Relaxed structures: TiPdSi

In TiPdSi, one Pd atom in 8 was replaced by Ag or Pt. All runs used one cell of 24 atoms, in which the atoms and the lattice relaxed.

TiPdSi (Pnma), relaxed in GAM (VASP):
{"group": "Pnma", "cell": {"a": 6.187, "b": 3.721, "c": 7.455}, "sites": [["Pd", "4c", 0.1477, 0.25, 0.5602], ["Si", "4c", 0.2482, 0.75, 0.3704], ["Ti", "4c", 0.0334, 0.25, 0.1778]]}

Ag substituting for Pd in TiPdSi (Pnma), 1 in 8, relaxed in r2SCAN (our DFT code):
24
Lattice="-6.3463 3.7788 0.0124 6.3463 3.7788 -0.0124 0.0146 -3.7788 -7.4125" pbc="T T T"
Ag -2.222 0.945 -6.954
Pd 4.101 0.945 -6.954
Si -4.766 0.945 -6.457
Si 1.617 0.945 -6.486
Ti -0.176 -0.951 -6.097
Ti -0.176 2.841 -6.097
Ti -3.363 2.835 -4.992
Ti 2.983 2.833 -5.005
Si 4.792 0.945 -4.655
Si -1.535 0.945 -4.589
Pd 0.94 0.945 -4.168
Pd 0.925 4.724 -4.159
Pd -0.905 -0.953 -3.254
Pd -0.905 2.843 -3.254
Si -4.779 2.834 -2.757
Si 1.567 2.834 -2.769
Ti -2.99 0.945 -2.386
Ti 3.375 0.945 -2.436
Ti 0.212 0.945 -1.324
Ti 0.181 4.724 -1.316
Si -1.602 2.794 -0.965
Si 4.744 2.874 -0.978
Pd 2.254 2.829 -0.455
Pd -4.093 2.839 -0.442

Ag substituting for Pd in TiPdSi (Pnma), 1 in 8, relaxed in PBEsol (our DFT code):
24
Lattice="-6.2888 3.7659 0.0121 6.2888 3.7659 -0.0121 0.0142 -3.7659 -7.3758" pbc="T T T"
Ag -2.198 0.941 -6.921
Pd 4.066 0.941 -6.925
Si 1.6 0.941 -6.452
Si -4.725 0.941 -6.428
Ti -0.177 -0.948 -6.063
Ti -0.177 2.831 -6.063
Ti -3.335 2.824 -4.973
Ti 2.954 2.824 -4.985
Si -1.525 0.941 -4.567
Si 4.746 0.941 -4.632
Pd 0.932 0.941 -4.144
Pd 0.92 4.707 -4.135
Pd -0.9 -0.95 -3.242
Pd -0.9 2.833 -3.242
Si 1.555 2.824 -2.756
Si -4.733 2.825 -2.744
Ti -2.96 0.941 -2.37
Ti 3.346 0.941 -2.418
Ti 0.211 0.941 -1.32
Ti 0.182 4.707 -1.314
Si -1.587 2.786 -0.959
Si 4.702 2.863 -0.971
Pd -4.058 2.829 -0.437
Pd 2.231 2.82 -0.449

Ag substituting for Pd in TiPdSi (Pnma), 1 in 8, relaxed in GAM (VASP):
24
Lattice="-6.1898 3.7334 0.0117 6.1898 3.7334 -0.0117 0.0134 -3.7334 -7.48" pbc="T T T"
Ag -2.159 0.933 -7.029
Pd 4.021 0.933 -7.035
Si -4.67 0.933 -6.494
Si 1.568 0.933 -6.513
Ti -0.197 -0.933 -6.14
Ti -0.197 2.799 -6.14
Ti -3.302 2.795 -5.053
Ti 2.888 2.805 -5.065
Si -1.517 0.933 -4.664
Si 4.655 0.933 -4.723
Pd 0.93 0.933 -4.189
Pd 0.917 4.667 -4.183
Pd -0.9 -0.941 -3.297
Pd -0.9 2.807 -3.297
Si -4.643 2.8 -2.758
Si 1.547 2.8 -2.77
Ti -2.888 0.933 -2.4
Ti 3.315 0.933 -2.441
Ti 0.225 0.933 -1.346
Ti 0.203 4.667 -1.337
Si -1.548 2.766 -0.997
Si 4.642 2.834 -1.009
Pd -4.01 2.804 -0.435
Pd 2.18 2.796 -0.447

Ag substituting for Pd in TiPdSi (Pnma), 1 in 8, relaxed in r2SCAN+D3(BJ) (our DFT code):
24
Lattice="-6.3029 3.7569 0.0122 6.3029 3.7569 -0.0122 0.0144 -3.7569 -7.3759" pbc="T T T"
Ag -2.207 0.939 -6.919
Pd 4.076 0.939 -6.921
Si 1.604 0.939 -6.452
Si -4.735 0.939 -6.425
Ti -0.177 -0.945 -6.067
Ti -0.177 2.823 -6.067
Ti -3.341 2.819 -4.969
Ti 2.962 2.816 -4.981
Si -1.528 0.939 -4.569
Si 4.758 0.939 -4.633
Pd 0.934 0.939 -4.148
Pd 0.921 4.696 -4.138
Pd -0.901 -0.947 -3.238
Pd -0.901 2.826 -3.238
Si 1.558 2.817 -2.754
Si -4.745 2.818 -2.742
Ti -2.969 0.939 -2.375
Ti 3.353 0.939 -2.422
Ti 0.211 0.939 -1.318
Ti 0.181 4.696 -1.31
Si -1.59 2.779 -0.961
Si 4.713 2.857 -0.973
Pd 2.237 2.812 -0.452
Pd -4.066 2.823 -0.44

Pt substituting for Pd in TiPdSi (Pnma), 1 in 8, relaxed in r2SCAN (our DFT code):
24
Lattice="-6.3376 3.7703 -0.0057 6.3376 3.7703 0.0057 -0.0067 -3.7703 -7.3822" pbc="T T T"
Pt -2.245 0.943 -6.915
Pd 4.083 0.943 -6.922
Si -4.724 0.943 -6.461
Si 1.62 0.943 -6.446
Ti -0.19 -0.938 -6.087
Ti -0.19 2.824 -6.087
Ti -3.355 2.825 -5
Ti 2.983 2.83 -4.994
Si -1.554 0.943 -4.61
Si 4.78 0.943 -4.619
Pd 0.92 4.713 -4.154
Pd 0.911 0.943 -4.149
Pd -0.927 -0.948 -3.23
Pd -0.927 2.833 -3.23
Si -4.789 2.829 -2.77
Si 1.549 2.827 -2.764
Ti -2.992 0.943 -2.395
Ti 3.346 0.943 -2.377
Ti 0.178 0.943 -1.297
Ti 0.193 4.713 -1.294
Si -1.617 2.824 -0.93
Si 4.721 2.831 -0.924
Pd -4.094 2.824 -0.469
Pd 2.243 2.831 -0.463

Pt substituting for Pd in TiPdSi (Pnma), 1 in 8, relaxed in PBEsol (our DFT code):
24
Lattice="-6.2865 3.7553 -0.0048 6.2865 3.7553 0.0048 -0.0056 -3.7553 -7.3491" pbc="T T T"
Pt -2.224 0.939 -6.891
Pd 4.053 0.939 -6.896
Si -4.691 0.939 -6.429
Si 1.605 0.939 -6.417
Ti -0.192 -0.934 -6.055
Ti -0.192 2.811 -6.055
Ti -3.33 2.813 -4.98
Ti 2.956 2.82 -4.975
Si -1.542 0.939 -4.588
Si 4.739 0.939 -4.599
Pd 0.909 0.939 -4.126
Pd 0.914 4.694 -4.131
Pd -0.92 -0.944 -3.221
Pd -0.92 2.821 -3.221
Si -4.748 2.817 -2.756
Si 1.539 2.816 -2.751
Ti -2.965 0.939 -2.38
Ti 3.323 0.939 -2.363
Ti 0.181 0.939 -1.297
Ti 0.193 4.694 -1.292
Si -1.601 2.811 -0.928
Si 4.686 2.822 -0.923
Pd -4.064 2.813 -0.46
Pd 2.223 2.82 -0.456

Pt substituting for Pd in TiPdSi (Pnma), 1 in 8, relaxed in GAM (VASP):
24
Lattice="-6.192 3.7225 -0.0054 6.192 3.7225 0.0054 -0.0062 -3.7225 -7.449" pbc="T T T"
Pt -2.18 0.931 -6.997
Pd 4.004 0.931 -6.997
Si -4.633 0.931 -6.493
Si 1.56 0.931 -6.479
Ti -0.211 -0.93 -6.13
Ti -0.211 2.792 -6.13
Ti -3.304 2.788 -5.052
Ti 2.888 2.796 -5.047
Si -1.535 0.931 -4.683
Si 4.65 0.931 -4.687
Pd 0.909 0.931 -4.172
Pd 0.912 4.653 -4.176
Pd -0.919 -0.935 -3.276
Pd -0.919 2.796 -3.276
Si -4.66 2.792 -2.766
Si 1.532 2.792 -2.76
Ti -2.896 0.931 -2.408
Ti 3.296 0.931 -2.388
Ti 0.202 0.931 -1.322
Ti 0.209 4.653 -1.318
Si -1.56 2.787 -0.966
Si 4.632 2.797 -0.96
Pd -4.014 2.787 -0.456
Pd 2.178 2.796 -0.451

Pt substituting for Pd in TiPdSi (Pnma), 1 in 8, relaxed in r2SCAN+D3(BJ) (our DFT code):
24
Lattice="-6.2957 3.7483 -0.005 6.2957 3.7483 0.005 -0.0059 -3.7483 -7.3472" pbc="T T T"
Pt -2.229 0.937 -6.883
Pd 4.057 0.937 -6.89
Si -4.695 0.937 -6.428
Si 1.607 0.937 -6.414
Ti -0.19 -0.933 -6.056
Ti -0.19 2.808 -6.056
Ti -3.335 2.809 -4.975
Ti 2.961 2.814 -4.97
Si -1.545 0.937 -4.588
Si 4.746 0.937 -4.598
Pd 0.907 0.937 -4.13
Pd 0.914 4.685 -4.134
Pd -0.921 -0.942 -3.216
Pd -0.921 2.816 -3.216
Si -4.755 2.812 -2.755
Si 1.541 2.81 -2.75
Ti -2.97 0.937 -2.383
Ti 3.326 0.937 -2.366
Ti 0.179 0.937 -1.292
Ti 0.193 4.685 -1.289
Si -1.604 2.807 -0.927
Si 4.692 2.816 -0.922
Pd -4.068 2.808 -0.466
Pd 2.227 2.815 -0.461

Pt substituting for Pd in TiPdSi (Pnma), 1 in 8, relaxed in HSE06 (our DFT code):
24
Lattice="-6.3222 3.7539 -0.0029 6.3222 3.7539 0.0029 -0.0035 -3.7539 -7.3613" pbc="T T T"
Pt -2.241 0.938 -6.893
Pd 4.072 0.938 -6.902
Si -4.721 0.938 -6.439
Si 1.612 0.938 -6.428
Ti -0.185 -0.933 -6.07
Ti -0.185 2.81 -6.07
Ti -3.34 2.81 -4.983
Ti 2.982 2.82 -4.98
Si -1.554 0.938 -4.597
Si 4.764 0.938 -4.609
Pd 0.907 0.938 -4.141
Pd 0.916 4.692 -4.145
Pd -0.919 -0.943 -3.22
Pd -0.919 2.82 -3.22
Si -4.768 2.817 -2.758
Si 1.554 2.814 -2.755
Ti -2.988 0.938 -2.389
Ti 3.334 0.938 -2.374
Ti 0.173 0.938 -1.293
Ti 0.188 4.692 -1.289
Si -1.604 2.812 -0.928
Si 4.718 2.819 -0.925
Pd -4.08 2.814 -0.466
Pd 2.243 2.817 -0.463
